Relaxed structures: HgZn4Te5

One point defect at a time was put into HgZn4Te5: Hg-on-Zn antisite (site 1 of 4); Zn vacancy (site 4 of 4); Hg-on-Te antisite (site 1 of 5). The perfect cell has 30 atoms. Its lattice was held, and the atoms relaxed.

HgZn4Te5 (Cm), relaxed in PBE (VASP):
{"group": "Cm", "cell": {"a": 7.68, "b": 4.434, "c": 18.334, "beta": 98.03}, "sites": [["Hg", "2a", 0.499, 0, 0.4965], ["Te", "2a", 0.0483, 0, 0.1453], ["Te", "2a", 0.1503, 0.5, 0.9503], ["Te", "2a", 0.2516, 0, 0.7553], ["Te", "2a", 0.3539, 0.5, 0.5612], ["Te", "2a", 0.4467, 0, 0.3401], ["Zn", "2a", 0.0976, 0, 0.2929], ["Zn", "2a", 0.1991, 0.5, 0.0976], ["Zn", "2a", 0.3011, 0, 0.9027], ["Zn", "2a", 0.4026, 0.5, 0.7081]]}

A neutral Hg-on-Zn antisite (site 1 of 4) in HgZn4Te5 (Cm), 30-atom cell, relaxed in PBE (VASP):
30
Lattice="0 7.6798 0 6.6509 3.8399 0 -2.217 -1.28 -18.1541" pbc="T T T"
Te 4.432 5.12 -17.245
Te 2.216 8.958 -17.245
Te 0 5.12 -17.093
Zn -0.002 0.024 -16.352
Zn 2.237 3.826 -16.352
Zn 4.413 7.667 -16.351
Te -0.003 0.011 -13.683
Te 2.225 3.832 -13.683
Te 4.425 7.675 -13.683
Zn 2.21 6.396 -12.852
Zn -0.001 2.566 -12.837
Zn 4.439 10.236 -12.837
Te 0.003 2.567 -10.18
Te 2.214 6.398 -10.198
Te 4.441 10.239 -10.18
Hg 0.008 5.125 -9.014
Hg 4.43 5.126 -9.035
Hg 2.22 8.954 -9.035
Te 0.015 5.128 -6.19
Te 4.42 5.129 -6.203
Te 2.217 8.943 -6.203
Zn -0.018 0.014 -5.362
Zn 2.22 3.818 -5.362
Zn 4.449 7.689 -5.361
Te -0.116 0.067 -2.698
Te 2.217 3.706 -2.698
Te 4.548 7.745 -2.697
Zn -0.001 2.56 -1.763
Zn 4.434 2.559 -1.763
Hg 2.216 6.399 -1.772

A neutral Zn vacancy (site 4 of 4) in HgZn4Te5 (Cm), 30-atom cell, spin-polarized, relaxed in PBE (VASP):
29
Lattice="0 7.6798 0 6.6509 3.8399 0 -2.217 -1.28 -18.1541" pbc="T T T"
Te 2.15 1.241 -17.18
Te 4.521 5.072 -17.179
Te 0.002 5.219 -17.179
Zn 2.216 3.847 -16.531
Zn 4.44 7.675 -16.531
Te 0.003 0.002 -13.844
Te 2.219 3.842 -13.749
Te 4.437 7.68 -13.749
Zn 0.002 2.508 -12.956
Zn 4.479 2.586 -12.959
Zn 2.173 6.427 -12.956
Te 0.005 2.556 -10.219
Te 4.437 2.562 -10.222
Te 2.216 6.406 -10.219
Hg 2.218 1.281 -9
Hg 0 5.121 -9.013
Hg 4.435 5.12 -9.013
Te 2.215 1.279 -6.155
Te -0.002 5.118 -6.163
Te 4.431 5.119 -6.163
Zn -0.007 -0.004 -5.265
Zn 2.214 3.842 -5.263
Zn 4.434 7.676 -5.263
Te 0.002 0.001 -2.595
Te 2.212 3.831 -2.594
Te 4.423 7.68 -2.594
Zn -0.018 2.565 -1.66
Zn 4.439 2.563 -1.665
Zn 2.212 6.382 -1.66

A neutral Hg-on-Te antisite (site 1 of 5) in HgZn4Te5 (Cm), 30-atom cell, relaxed in PBE (VASP):
30
Lattice="0 7.6798 0 6.6509 3.8399 0 -2.217 -1.28 -18.1541" pbc="T T T"
Te -0.019 5.125 -17.252
Te 4.429 5.101 -17.252
Te 2.22 1.282 -17.234
Zn -0.005 -0.003 -16.37
Zn 2.208 3.842 -16.378
Zn 4.431 7.671 -16.378
Te 0.002 0.001 -13.704
Te 2.215 3.843 -13.707
Te 4.436 7.676 -13.707
Zn 0.001 2.565 -12.851
Zn 4.432 2.559 -12.859
Zn 2.222 6.398 -12.851
Te -0.003 2.52 -10.186
Te 4.471 2.581 -10.191
Te 2.181 6.417 -10.186
Hg 2.263 1.306 -9.036
Hg -0.003 5.069 -9.019
Hg 4.388 5.143 -9.019
Te 2.244 1.296 -6.176
Te 0.009 5.118 -6.159
Te 4.437 5.129 -6.159
Zn 0.025 0.014 -5.457
Zn 2.225 3.845 -5.309
Zn 4.443 7.684 -5.309
Hg -0.01 -0.006 -2.633
Te 2.216 3.822 -2.634
Te 4.418 7.687 -2.634
Zn -0.018 2.609 -1.768
Zn 2.251 6.359 -1.768
Zn 4.4 2.54 -1.74
